Relaxed structures: TiNi2Si2

The amount of Al in TiNi2Si2 was varied, by putting it in place of one Si atom in cells of 45, 25 and 10 atoms. In each cell the atoms and the lattice relaxed.

TiNi2Si2 (I4/mmm), relaxed in WC (GPAW):
{"group": "I4/mmm", "cell": {"a": 3.584, "c": 9.901}, "sites": [["Ni", "4d", 0, 0.5, 0.25], ["Si", "4e", 0, 0, 0.3859], ["Ti", "2a", 0, 0, 0]]}

TiNi2Si2 (I4/mmm), relaxed in TPSS (VASP):
{"group": "I4/mmm", "cell": {"a": 3.575, "c": 9.929}, "sites": [["Ni", "4d", 0, 0.5, 0.25], ["Si", "4e", 0, 0, 0.3866], ["Ti", "2a", 0, 0, 0]]}

TiNi2Si2 (I4/mmm), relaxed in HSE06 (our DFT code):
{"group": "I4/mmm", "cell": {"a": 3.586, "c": 9.824}, "sites": [["Ni", "4d", 0, 0.5, 0.25], ["Si", "4e", 0, 0, 0.385], ["Ti", "2a", 0, 0, 0]]}

TiNi2Si2 (I4/mmm), relaxed in HSE12 (our DFT code):
{"group": "I4/mmm", "cell": {"a": 3.577, "c": 9.8}, "sites": [["Ni", "4d", 0, 0.5, 0.25], ["Si", "4e", 0, 0, 0.3849], ["Ti", "2a", 0, 0, 0]]}

Al substituting for Si in TiNi2Si2 (I4/mmm), 5.56% Al, relaxed in r2SCAN (our DFT code):
{"group": "I4mm", "cell": {"a": 10.783, "c": 9.909}, "sites": [["Al", "2a", 0, 0, 0.049], ["Ni", "4b", 0, 0.5, 0.4189], ["Ni", "8d", 0, 0.1672, 0.418], ["Ni", "8d", 0, 0.17, 0.9097], ["Ni", "16e", 0.1662, 0.3331, 0.4173], ["Si", "2a", 0, 0, 0.2837], ["Si", "8c", 0.1666, 0.1666, 0.5522], ["Si", "8c", 0.1679, 0.1679, 0.7804], ["Si", "8d", 0, 0.331, 0.0526], ["Si", "8d", 0, 0.3339, 0.2817], ["Ti", "2a", 0, 0, 0.6681], ["Ti", "8c", 0.1688, 0.1688, 0.1701], ["Ti", "8d", 0, 0.3346, 0.666]]}

Al substituting for Si in TiNi2Si2 (I4/mmm), 5.56% Al, relaxed in PBEsol (our DFT code):
{"group": "I4mm", "cell": {"a": 10.727, "c": 9.922}, "sites": [["Al", "2a", 0, 0, 0.0496], ["Ni", "4b", 0, 0.5, 0.4192], ["Ni", "8d", 0, 0.1672, 0.4178], ["Ni", "8d", 0, 0.1698, 0.9095], ["Ni", "16e", 0.1662, 0.3331, 0.4174], ["Si", "2a", 0, 0, 0.2831], ["Si", "8c", 0.1666, 0.1666, 0.5526], ["Si", "8c", 0.168, 0.168, 0.7799], ["Si", "8d", 0, 0.3307, 0.0531], ["Si", "8d", 0, 0.334, 0.2812], ["Ti", "2a", 0, 0, 0.6677], ["Ti", "8c", 0.169, 0.169, 0.1704], ["Ti", "8d", 0, 0.3345, 0.666]]}

Al substituting for Si in TiNi2Si2 (I4/mmm), 5.56% Al, relaxed in HSE06 (our DFT code):
{"group": "I4mm", "cell": {"a": 10.782, "c": 9.839}, "sites": [["Al", "2a", 0, 0, 0.0472], ["Ni", "4b", 0, 0.5, 0.4194], ["Ni", "8d", 0, 0.1671, 0.4177], ["Ni", "8d", 0, 0.1703, 0.9094], ["Ni", "16e", 0.1662, 0.333, 0.4175], ["Si", "2a", 0, 0, 0.2834], ["Si", "8c", 0.1664, 0.1664, 0.5514], ["Si", "8c", 0.1679, 0.1679, 0.7812], ["Si", "8d", 0, 0.331, 0.0522], ["Si", "8d", 0, 0.3341, 0.2826], ["Ti", "2a", 0, 0, 0.6677], ["Ti", "8c", 0.1691, 0.1691, 0.1705], ["Ti", "8d", 0, 0.3347, 0.6659]]}

Al substituting for Si in TiNi2Si2 (I4/mmm), 5.56% Al, relaxed in HSE12 (our DFT code):
{"group": "I4mm", "cell": {"a": 10.756, "c": 9.814}, "sites": [["Al", "2a", 0, 0, 0.0467], ["Ni", "4b", 0, 0.5, 0.4196], ["Ni", "8d", 0, 0.1671, 0.4176], ["Ni", "8d", 0, 0.1704, 0.9094], ["Ni", "16e", 0.1663, 0.333, 0.4175], ["Si", "2a", 0, 0, 0.2834], ["Si", "8c", 0.1664, 0.1664, 0.5513], ["Si", "8c", 0.1679, 0.1679, 0.7813], ["Si", "8d", 0, 0.3309, 0.0521], ["Si", "8d", 0, 0.3342, 0.2827], ["Ti", "2a", 0, 0, 0.6676], ["Ti", "8c", 0.1691, 0.1691, 0.1706], ["Ti", "8d", 0, 0.3347, 0.6657]]}

Al substituting for Si in TiNi2Si2 (I4/mmm), 10% Al, relaxed in r2SCAN (our DFT code):
{"group": "I4", "cell": {"a": 8.029, "c": 9.961}, "sites": [["Al", "2a", 0, 0, 0.2163], ["Ni", "4b", 0, 0.5, 0.3489], ["Ni", "8c", 0.098, 0.201, 0.8464], ["Ni", "8c", 0.1016, 0.2034, 0.3574], ["Si", "2a", 0, 0, 0.9825], ["Si", "8c", 0.1019, 0.6972, 0.4864], ["Si", "8c", 0.1046, 0.6981, 0.7138], ["Ti", "2a", 0, 0, 0.5993], ["Ti", "8c", 0.1016, 0.6955, 0.0971]]}

Al substituting for Si in TiNi2Si2 (I4/mmm), 10% Al, relaxed in PBEsol (our DFT code):
{"group": "I4", "cell": {"a": 7.993, "c": 9.965}, "sites": [["Al", "2a", 0, 0, 0.2157], ["Ni", "4b", 0, 0.5, 0.3488], ["Ni", "8c", 0.0978, 0.201, 0.8463], ["Ni", "8c", 0.1014, 0.2032, 0.3576], ["Si", "2a", 0, 0, 0.9828], ["Si", "8c", 0.102, 0.6969, 0.4868], ["Si", "8c", 0.105, 0.6979, 0.7135], ["Ti", "2a", 0, 0, 0.5997], ["Ti", "8c", 0.1017, 0.6951, 0.0968]]}

Al substituting for Si in TiNi2Si2 (I4/mmm), 10% Al, relaxed in HSE06 (our DFT code):
{"group": "I4", "cell": {"a": 8.014, "c": 9.922}, "sites": [["Al", "2a", 0, 0, 0.2175], ["Ni", "4b", 0, 0.5, 0.3486], ["Ni", "8c", 0.0979, 0.2009, 0.8463], ["Ni", "8c", 0.1016, 0.2038, 0.3576], ["Si", "2a", 0, 0, 0.9829], ["Si", "8c", 0.102, 0.6971, 0.486], ["Si", "8c", 0.1047, 0.6983, 0.7141], ["Ti", "2a", 0, 0, 0.5995], ["Ti", "8c", 0.1015, 0.6953, 0.0967]]}

Al substituting for Si in TiNi2Si2 (I4/mmm), 10% Al, relaxed in HSE12 (our DFT code):
{"group": "I4", "cell": {"a": 7.994, "c": 9.896}, "sites": [["Al", "2a", 0, 0, 0.2178], ["Ni", "4b", 0, 0.5, 0.3486], ["Ni", "8c", 0.0979, 0.2008, 0.8463], ["Ni", "8c", 0.1016, 0.2038, 0.3577], ["Si", "2a", 0, 0, 0.9829], ["Si", "8c", 0.1021, 0.6971, 0.4859], ["Si", "8c", 0.1047, 0.6983, 0.7142], ["Ti", "2a", 0, 0, 0.5994], ["Ti", "8c", 0.1016, 0.6953, 0.0967]]}

Al substituting for Si in TiNi2Si2 (I4/mmm), 25% Al, relaxed in r2SCAN (our DFT code):
10
Lattice="-3.6009 3.6009 0 -3.594 -3.594 0 1.797 1.797 5.0322" pbc="T T T"
Ti -3.597 0.003 0.088
Ti 0 0 0.057
Si -1.797 -1.797 1.135
Si -1.8 1.8 1.164
Ni -3.589 -1.826 2.481
Ni -5.427 0.012 2.481
Ni -1.768 -0.005 2.481
Ni -3.606 1.833 2.481
Al -3.597 0.003 3.87
Si 0 0 3.891

Al substituting for Si in TiNi2Si2 (I4/mmm), 25% Al, relaxed in PBEsol (our DFT code):
10
Lattice="-3.584 3.584 0 -3.5776 -3.5776 0 1.7888 1.7888 5.0364" pbc="T T T"
Ti -3.581 0.003 0.09
Ti 0 0 0.062
Si -1.789 -1.789 1.13
Si -1.792 1.792 1.16
Ni -3.572 -1.816 2.482
Ni -5.4 0.012 2.482
Ni -1.762 -0.005 2.482
Ni -3.589 1.822 2.482
Al -3.581 0.003 3.879
Si 0 0 3.896

Al substituting for Si in TiNi2Si2 (I4/mmm), 25% Al, relaxed in WC (GPAW):
10
Lattice="-3.5921 3.5921 0 -3.5871 -3.5871 0 1.7935 1.7935 5.049" pbc="T T T"
Ti -3.59 0.003 0.091
Ti 0 0 0.062
Si -1.794 -1.794 1.133
Si -1.796 1.796 1.161
Ni -3.582 -1.821 2.489
Ni -5.413 0.01 2.489
Ni -1.766 -0.005 2.489
Ni -3.597 1.826 2.489
Al -3.59 0.003 3.888
Si 0 0 3.906

Al substituting for Si in TiNi2Si2 (I4/mmm), 25% Al, relaxed in TPSS (VASP):
10
Lattice="-3.5849 3.5849 0 -3.5797 -3.5797 0 1.7899 1.7899 5.0633" pbc="T T T"
Ti -3.582 0.003 0.091
Ti 0 0 0.064
Si -1.79 -1.79 1.129
Si -1.792 1.792 1.156
Ni -3.575 -1.818 2.496
Ni -5.402 0.01 2.496
Ni -1.762 -0.005 2.496
Ni -3.59 1.823 2.496
Al -3.582 0.003 3.903
Si 0 0 3.926

Al substituting for Si in TiNi2Si2 (I4/mmm), 25% Al, relaxed in HSE06 (our DFT code):
10
Lattice="-3.5911 3.5911 0 -3.5767 -3.5767 0 1.7884 1.7884 5.0293" pbc="T T T"
Ti -3.584 0.007 0.096
Ti 0 0 0.066
Si -1.788 -1.788 1.134
Si -1.796 1.796 1.155
Ni -1.762 -0.002 2.479
Ni -3.593 1.83 2.479
Ni 0.002 1.762 2.479
Ni -1.83 3.593 2.479
Al -3.584 0.007 3.859
Si 0 0 3.89

Al substituting for Si in TiNi2Si2 (I4/mmm), 25% Al, relaxed in HSE12 (our DFT code):
10
Lattice="-3.5808 3.5808 0 -3.5647 -3.5647 0 1.7824 1.7824 5.0219" pbc="T T T"
Ti -3.573 0.008 0.098
Ti 0 0 0.068
Si -1.782 -1.782 1.133
Si -1.79 1.79 1.151
Ni -1.756 -0.001 2.475
Ni -3.582 1.825 2.475
Ni 0.001 1.756 2.475
Ni -1.825 3.582 2.475
Al -3.573 0.008 3.851
Si 0 0 3.884
